Relaxed structures: SrBi2O4

In SrBi2O4, a fraction x of the Sr atoms was replaced by Ba. Every composition used one cell of 14 atoms with 2 of these sites, and the atoms and the lattice relaxed.

BaSrBi4O8 (Cm), relaxed in rev-vdW-DF2 (VASP):
{"group": "Cm", "cell": {"a": 19.4, "b": 4.414, "c": 6.164, "beta": 93.19}, "sites": [["Ba", "2a", 0.2668, 0.5, 0.7336], ["Bi", "2a", 0.0735, 0.5, 0.275], ["Bi", "2a", 0.097, 0, 0.8245], ["Bi", "2a", 0.4011, 0.5, 0.1847], ["Bi", "2a", 0.4282, 0, 0.7297], ["O", "2a", 0.0862, 0.5, 0.9277], ["O", "2a", 0.0879, 0, 0.1756], ["O", "2a", 0.173, 0.5, 0.406], ["O", "2a", 0.2022, 0, 0.8618], ["O", "2a", 0.296, 0.5, 0.1579], ["O", "2a", 0.3317, 0, 0.5666], ["O", "2a", 0.4034, 0, 0.0687], ["O", "2a", 0.416, 0.5, 0.8327], ["Sr", "2a", 0.2369, 0, 0.2554]]}

BaSrBi4O8 (Cm), relaxed in HSE06+D3 (VASP) (doubtful: it relaxed to a cell whose proportions differ from the given one's by over 8%):
{"group": "Cm", "cell": {"a": 20.005, "b": 4.351, "c": 6.518, "beta": 98.57}, "sites": [["Ba", "2a", 0.2575, 0.5, 0.7453], ["Bi", "2a", 0.0855, 0.5, 0.2698], ["Bi", "2a", 0.0919, 0, 0.848], ["Bi", "2a", 0.4073, 0.5, 0.1588], ["Bi", "2a", 0.4162, 0, 0.7326], ["O", "2a", 0.0849, 0.5, 0.9435], ["O", "2a", 0.0929, 0, 0.1743], ["O", "2a", 0.1854, 0.5, 0.3725], ["O", "2a", 0.1933, 0, 0.8725], ["O", "2a", 0.3066, 0.5, 0.1488], ["O", "2a", 0.3182, 0, 0.5993], ["O", "2a", 0.4072, 0.5, 0.8301], ["O", "2a", 0.4078, 0, 0.0549], ["Sr", "2a", 0.2453, 0, 0.2496]]}

BaBi2O4 (C2/m), relaxed in r2SCAN+D3(BJ) (VASP):
{"group": "C2/m", "cell": {"a": 19.615, "b": 4.432, "c": 6.107, "beta": 91.73}, "sites": [["Ba", "4i", 0.2325, 0, 0.2667], ["Bi", "4i", 0.0703, 0.5, 0.2661], ["Bi", "4i", 0.0986, 0, 0.8169], ["O", "4i", 0.0839, 0, 0.1668], ["O", "4i", 0.095, 0.5, 0.9275], ["O", "4i", 0.164, 0.5, 0.4202], ["O", "4i", 0.2017, 0, 0.8429]]}
